Relaxed structures: NbWTe4

The amount of Ta in NbWTe4 was varied, by putting it in place of one Nb atom in cells of 54 and 24 atoms. In each cell the atoms and the lattice relaxed.

Ta substituting for Nb in NbWTe4 (P-6m2), 11.1% Ta, relaxed in rev-vdW-DF2 (VASP) (doubtful: the cells may differ in a second way, such as a distortion that only some of them made, so their differences needn't come from the stated change):
{"group": "P-6m2", "cell": {"a": 10.786, "c": 13.957}, "sites": [["Nb", "1c", "1/3", "2/3", 0], ["Nb", "1e", "2/3", "1/3", 0], ["Nb", "6l", 0.3462, 0.0092, 0], ["Ta", "1a", 0, 0, 0], ["Te", "2g", 0, 0, 0.3705], ["Te", "2h", "1/3", "2/3", 0.3713], ["Te", "2i", "2/3", "1/3", 0.3716], ["Te", "6n", 0.1111, 0.5555, 0.135], ["Te", "6n", 0.113, 0.226, 0.1292], ["Te", "6n", 0.4471, 0.2235, 0.1376], ["Te", "12o", 0.0002, 0.3332, 0.371], ["W", "3k", 0.1108, 0.5554, 0.5], ["W", "3k", 0.1109, 0.2218, 0.5], ["W", "3k", 0.4439, 0.222, 0.5]]}

Ta substituting for Nb in NbWTe4 (P-6m2), 25% Ta, relaxed in rev-vdW-DF2 (VASP) (doubtful: the cells may differ in a second way, such as a distortion that only some of them made, so their differences needn't come from the stated change):
{"group": "P-6m2", "cell": {"a": 7.201, "c": 13.942}, "sites": [["Nb", "3j", 0.5057, 0.0114, 0], ["Ta", "1a", 0, 0, 0], ["Te", "2g", 0, 0, 0.3708], ["Te", "2i", "2/3", "1/3", 0.1382], ["Te", "6n", 0.0002, 0.5001, 0.3712], ["Te", "6n", 0.1669, 0.3338, 0.1323], ["W", "1f", "2/3", "1/3", 0.5], ["W", "3k", 0.1664, 0.3328, 0.5]]}
